Relaxed structures: Hf3ZrCN3

A uniaxial stress strained Hf3ZrCN3 along [0001]. Positive strain is tensile. The atoms and the rest of the lattice relaxed, so that the only stress is the imposed one.

Hf3ZrCN3 (R3m), relaxed in LDA (SIESTA):
{"group": "R3m", "cell": {"a": 3.195, "c": 31.288}, "sites": [["C", "3a", 0, 0, 0.1262], ["Hf", "3a", 0, 0, 0.2507], ["Hf", "3a", 0, 0, 0.5], ["Hf", "3a", 0, 0, 0.9991], ["N", "3a", 0, 0, 0.3722], ["N", "3a", 0, 0, 0.6248], ["N", "3a", 0, 0, 0.8768], ["Zr", "3a", 0, 0, 0.7503]]}

Hf3ZrCN3 (R3m), -1% uniaxial strain along [0001], relaxed in PBE (VASP):
{"group": "R3m", "cell": {"a": 3.248, "c": 31.43}, "sites": [["C", "3a", 0, 0, 0.1262], ["Hf", "3a", 0, 0, 0.2507], ["Hf", "3a", 0, 0, 0.4998], ["Hf", "3a", 0, 0, 0.9992], ["N", "3a", 0, 0, 0.3721], ["N", "3a", 0, 0, 0.6248], ["N", "3a", 0, 0, 0.8769], ["Zr", "3a", 0, 0, 0.7504]]}

Hf3ZrCN3 (R3m), -1% uniaxial strain along [0001], relaxed in LDA (SIESTA):
{"group": "R3m", "cell": {"a": 3.204, "c": 30.978}, "sites": [["C", "3a", 0, 0, 0.8738], ["Hf", "3a", 0, 0, 0.0009], ["Hf", "3a", 0, 0, 0.4999], ["Hf", "3a", 0, 0, 0.7493], ["N", "3a", 0, 0, 0.1232], ["N", "3a", 0, 0, 0.3753], ["N", "3a", 0, 0, 0.6278], ["Zr", "3a", 0, 0, 0.2498]]}

Hf3ZrCN3 (R3m), -0.5% uniaxial strain along [0001], relaxed in PBE (VASP):
{"group": "R3m", "cell": {"a": 3.244, "c": 31.589}, "sites": [["C", "3a", 0, 0, 0.1262], ["Hf", "3a", 0, 0, 0.2507], ["Hf", "3a", 0, 0, 0.4997], ["Hf", "3a", 0, 0, 0.9992], ["N", "3a", 0, 0, 0.372], ["N", "3a", 0, 0, 0.6248], ["N", "3a", 0, 0, 0.8769], ["Zr", "3a", 0, 0, 0.7505]]}

Hf3ZrCN3 (R3m), -0.5% uniaxial strain along [0001], relaxed in LDA (SIESTA):
{"group": "R3m", "cell": {"a": 3.2, "c": 31.134}, "sites": [["C", "3a", 0, 0, 0.1262], ["Hf", "3a", 0, 0, 0.2507], ["Hf", "3a", 0, 0, 0.5], ["Hf", "3a", 0, 0, 0.9991], ["N", "3a", 0, 0, 0.3722], ["N", "3a", 0, 0, 0.6248], ["N", "3a", 0, 0, 0.8768], ["Zr", "3a", 0, 0, 0.7502]]}

Hf3ZrCN3 (R3m), +0.5% uniaxial strain along [0001], relaxed in PBE (VASP):
{"group": "R3m", "cell": {"a": 3.236, "c": 31.906}, "sites": [["C", "3a", 0, 0, 0.1263], ["Hf", "3a", 0, 0, 0.2508], ["Hf", "3a", 0, 0, 0.4996], ["Hf", "3a", 0, 0, 0.9992], ["N", "3a", 0, 0, 0.372], ["N", "3a", 0, 0, 0.6248], ["N", "3a", 0, 0, 0.8769], ["Zr", "3a", 0, 0, 0.7506]]}

Hf3ZrCN3 (R3m), +0.5% uniaxial strain along [0001], relaxed in LDA (SIESTA):
{"group": "R3m", "cell": {"a": 3.191, "c": 31.447}, "sites": [["C", "3a", 0, 0, 0.8738], ["Hf", "3a", 0, 0, 0.0009], ["Hf", "3a", 0, 0, 0.5001], ["Hf", "3a", 0, 0, 0.7493], ["N", "3a", 0, 0, 0.1232], ["N", "3a", 0, 0, 0.3752], ["N", "3a", 0, 0, 0.6278], ["Zr", "3a", 0, 0, 0.2497]]}

Hf3ZrCN3 (R3m), +1% uniaxial strain along [0001], relaxed in PBE (VASP):
{"group": "R3m", "cell": {"a": 3.232, "c": 32.065}, "sites": [["C", "3a", 0, 0, 0.1263], ["Hf", "3a", 0, 0, 0.2508], ["Hf", "3a", 0, 0, 0.4996], ["Hf", "3a", 0, 0, 0.9992], ["N", "3a", 0, 0, 0.372], ["N", "3a", 0, 0, 0.6248], ["N", "3a", 0, 0, 0.8769], ["Zr", "3a", 0, 0, 0.7506]]}

Hf3ZrCN3 (R3m), +1% uniaxial strain along [0001], relaxed in LDA (SIESTA):
{"group": "R3m", "cell": {"a": 3.187, "c": 31.603}, "sites": [["C", "3a", 0, 0, 0.8737], ["Hf", "3a", 0, 0, 0.0009], ["Hf", "3a", 0, 0, 0.5001], ["Hf", "3a", 0, 0, 0.7493], ["N", "3a", 0, 0, 0.1232], ["N", "3a", 0, 0, 0.3752], ["N", "3a", 0, 0, 0.6279], ["Zr", "3a", 0, 0, 0.2496]]}

Hf3ZrCN3 (R3m), +1% uniaxial strain along [0001], other dimensions held, relaxed in PBE (VASP):
{"group": "R3m", "cell": {"a": 3.24, "c": 32.065}, "sites": [["C", "3a", 0, 0, 0.8737], ["Hf", "3a", 0, 0, 0.0008], ["Hf", "3a", 0, 0, 0.5004], ["Hf", "3a", 0, 0, 0.7492], ["N", "3a", 0, 0, 0.1231], ["N", "3a", 0, 0, 0.3752], ["N", "3a", 0, 0, 0.6281], ["Zr", "3a", 0, 0, 0.2494]]}

Hf3ZrCN3 (R3m), +1% uniaxial strain along [0001], other dimensions held, relaxed in LDA (SIESTA):
{"group": "R3m", "cell": {"a": 3.195, "c": 31.603}, "sites": [["C", "3a", 0, 0, 0.8737], ["Hf", "3a", 0, 0, 0.0009], ["Hf", "3a", 0, 0, 0.5001], ["Hf", "3a", 0, 0, 0.7493], ["N", "3a", 0, 0, 0.1232], ["N", "3a", 0, 0, 0.3752], ["N", "3a", 0, 0, 0.6279], ["Zr", "3a", 0, 0, 0.2496]]}
